Relaxed structures: BaCu2S2

In BaCu2S2, every S atom was replaced by O or Se. Each began in the structure of BaCu2S2, and the atoms and the lattice relaxed within its symmetry.

BaCu2S2 (I4/mmm), relaxed in PW91 (SIESTA):
{"group": "I4/mmm", "cell": {"a": 3.946, "c": 12.582}, "sites": [["Ba", "2a", 0, 0, 0], ["Cu", "4d", 0, 0.5, 0.25], ["S", "4e", 0, 0, 0.3617]]}

BaCu2O2 (I4/mmm), unstable to distortion according to a learned potential, relaxed in PBEsol (GPAW):
{"group": "I4/mmm", "cell": {"a": 3.453, "c": 11.233}, "sites": [["Ba", "2a", 0, 0, 0], ["Cu", "4d", 0, 0.5, 0.25], ["O", "4e", 0, 0, 0.3707]]}

BaCu2O2 (I4/mmm), unstable to distortion according to a learned potential, relaxed in PW91 (SIESTA):
{"group": "I4/mmm", "cell": {"a": 3.505, "c": 11.521}, "sites": [["Ba", "2a", 0, 0, 0], ["Cu", "4d", 0, 0.5, 0.25], ["O", "4e", 0, 0, 0.3719]]}

BaCu2Se2 (I4/mmm), relaxed in PBEsol (GPAW):
{"group": "I4/mmm", "cell": {"a": 4.002, "c": 12.954}, "sites": [["Ba", "2a", 0, 0, 0], ["Cu", "4d", 0, 0.5, 0.25], ["Se", "4e", 0, 0, 0.3636]]}

BaCu2Se2 (I4/mmm), relaxed in PW91 (SIESTA):
{"group": "I4/mmm", "cell": {"a": 4.097, "c": 13.171}, "sites": [["Ba", "2a", 0, 0, 0], ["Cu", "4d", 0, 0.5, 0.25], ["Se", "4e", 0, 0, 0.365]]}

BaCu2Se2 (I4/mmm), held on the lattice of BaCu2S2, relaxed in r2SCAN (VASP):
{"group": "I4/mmm", "cell": {"a": 3.888, "c": 12.635}, "sites": [["Ba", "2a", 0, 0, 0], ["Cu", "4d", 0, 0.5, 0.25], ["Se", "4e", 0, 0, 0.3657]]}

BaCu2Se2 (I4/mmm), held on the lattice of BaCu2S2, relaxed in PBEsol (GPAW):
{"group": "I4/mmm", "cell": {"a": 3.855, "c": 12.432}, "sites": [["Ba", "2a", 0, 0, 0], ["Cu", "4d", 0, 0.5, 0.25], ["Se", "4e", 0, 0, 0.3674]]}

BaCu2Se2 (I4/mmm), held on the lattice of BaCu2S2, relaxed in PW91 (SIESTA):
{"group": "I4/mmm", "cell": {"a": 3.946, "c": 12.583}, "sites": [["Ba", "2a", 0, 0, 0], ["Cu", "4d", 0, 0.5, 0.25], ["Se", "4e", 0, 0, 0.3684]]}
